Monoclinic Ba3Cu6SiGe2 from first principles

This crystal was derived from BaCu2Si (R-3m) by replacing 66.7% of the Si by Ge in an ordered pattern.

Method
We optimised the atoms and lattice with plane-wave r2SCAN, keeping the symmetry. For comparison we relaxed it with the hybrid HSE06, PBEsol and the machine-learned potential SevenNet-l3i5.

Computing times, on virtual CPUs of a shared AMD EPYC server
Method | k-points | One run
r2SCAN | 6×6×6 | 2.3 min on 2 CPUs
PBEsol | 6×6×6 | 2.6 min on 1 CPU
r2SCAN+SOC | 6×6×6 | 3.1 min on 6 CPUs
HSE06 | 6×6×6 | 2 min on 12 CPUs
SevenNet-l3i5 | n/a | under 1 s on 1 CPU
One run is the wall time to compute the 12-atom cell from scratch, at fixed geometry with those k-points, plus any analysis of its bands, orbitals and charges, which differs between methods.

r2SCAN: This metal's shear constants change too much with the k-mesh or smearing to give. HSE06 tends to make a metal's bands too wide and its moments too large, so a GGA is often nearer to measurement. The density of states is a broadened average over interpolated bands, and can be 20% or more from the value at the Fermi level itself.

Structure
The crystal is monoclinic (C2/m). Its primitive cell in fractional coordinates:
a, b, c = 6.15, 7.31, 7.307 Å; α, β, γ = 120.01°, 78.56°, 113.37°
Ge 0.5 0.8334 0.6667
Ge 0.5 0.1666 0.3333
Si 0.5 0.5 0
Cu 0.5611 0.1916 0
Cu 0.561 0.5203 0.6713
Cu 0.561 0.849 0.3287
Cu 0.439 0.4797 0.3287
Cu 0.4389 0.8084 0
Cu 0.439 0.151 0.6713
Ba 0 0 0
Ba 0 0.333 0.666
Ba 0 0.667 0.334

Properties
Property | r2SCAN | HSE06 | PBEsol | SevenNet-l3i5
Formation energy (eV/atom) | −0.289 | −0.291 | −0.275 | −0.294
Volume per atom (Å³) | 21.76 | 22.24 | 21.11 | 22.19
Bulk modulus (GPa) | 61 | n/a | 61 | 56
Density of states within 0.4 eV of E_F (states/eV per atom) | 0.39 | 0.31 | 0.44 | n/a

It has no band gap in r2SCAN. It has none in HSE06 either.

Stability
At 0 K, PBEsol finds no imaginary vibration at the zone centre.